MgTlInCl4 (Cm)

MgTlInCl4 was built from MgTl2Cl4 (C2/m) by replacing 50% of the Tl by In in an ordered pattern.

We optimised the atoms and lattice with plane-wave r2SCAN in our DFT code, keeping the symmetry. We then ran the hybrid HSE06 (VASP) on the result. For comparison we relaxed it with PBEsol (our DFT code).

Computing times, on virtual CPUs of a shared AMD EPYC server
Method | k-points | One run
r2SCAN (our DFT code) | 7×7×4 | 78 s on 1 CPU
PBEsol (our DFT code) | 7×7×4 | 52 s on 1 CPU
r2SCAN+SOC (our DFT code) | 7×7×4 | 91 s on 2 CPUs
TASK (VASP) | 7×7×4 | not given
DD-r2SCANH (VASP) | 4×4×2 | not given
HSE06 (VASP) | 4×4×2 | not given
HSE06+BSE (VASP) | 7×7×3 | not given
One run is the wall time to compute the 7-atom cell from scratch, at fixed geometry with those k-points, plus any analysis of its bands, orbitals and charges, which differs between methods. One run of DD-r2SCANH (VASP) leaves out the run for its permittivity. The time of a method with +BSE in its name includes its semilocal bands and screening, but not the run whose gap it borrows.

Spin-orbit coupling is left out of the properties listed below, though the crystal holds Tl.

{"space_group": "Cm (No. 8)", "abc_angstrom": [12.745, 3.791, 8.326], "angles": [90, 109.84, 90], "sites": [["Mg", "2a", 0.0009, 0, 0.9995], ["Cl", "2a", 0.0252, 0, 0.3093], ["Cl", "2a", 0.9716, 0, 0.693], ["Cl", "2a", 0.3584, 0, 0.9601], ["Cl", "2a", 0.6398, 0, 0.0451], ["In", "2a", 0.3472, 0, 0.3153], ["Tl", "2a", 0.6569, 0, 0.6776]]}

At 0 K, r2SCAN finds no imaginary vibration at the zone centre. Its r2SCAN energy of mixing from MgTl2Cl4 and MgIn2Cl4 in the C2/m structure is +3 meV/atom.

Property | Method and value
Band gap (eV) | r2SCAN gives 3.11, HSE06 gives 3.53, PBEsol gives 2.65
Formation energy (eV/atom) | r2SCAN gives −1.537, PBEsol gives −1.330
Volume per atom (Å³) | r2SCAN gives 27.03, PBEsol gives 25.88
Mean static permittivity | r2SCAN gives 16.6, PBEsol gives 17.1
Bulk modulus (GPa) | PBEsol gives 15

In r2SCAN the gap is indirect; the valence edge is mainly In s and Cl p; the conduction edge is mainly Tl p and In p. The hybrid DD-r2SCANH in the program VASP disagrees on the band gap, giving 4.48 eV. Excitons were added by the Bethe-Salpeter equation (HSE06+BSE, in VASP), on r2SCAN bands moved rigidly to the gap of HSE06. In tests, such excitons' binding energies lay 10 to 90% above those of published calculations. The ions are held still. In a polar crystal their screening weakens the real binding, at times severalfold if it is well under 1 eV. The equation's k-mesh and limited bands can put its refractive index 5% off, or 10% near the absorption edge. HSE06's gap is often 1 to 3 eV too narrow in a wide-gap crystal, and about 1 eV in a thin film, which puts the excitons too low by as much, and an index up to 15% too high. In HSE06+BSE, the lowest direct exciton's binding energy is 0.78 eV, the lowest bright exciton's energy is 2.92 eV and the mean refractive index at 589 nm is 2.33. The binding energy counts from the smallest direct gap, and that exciton is bright.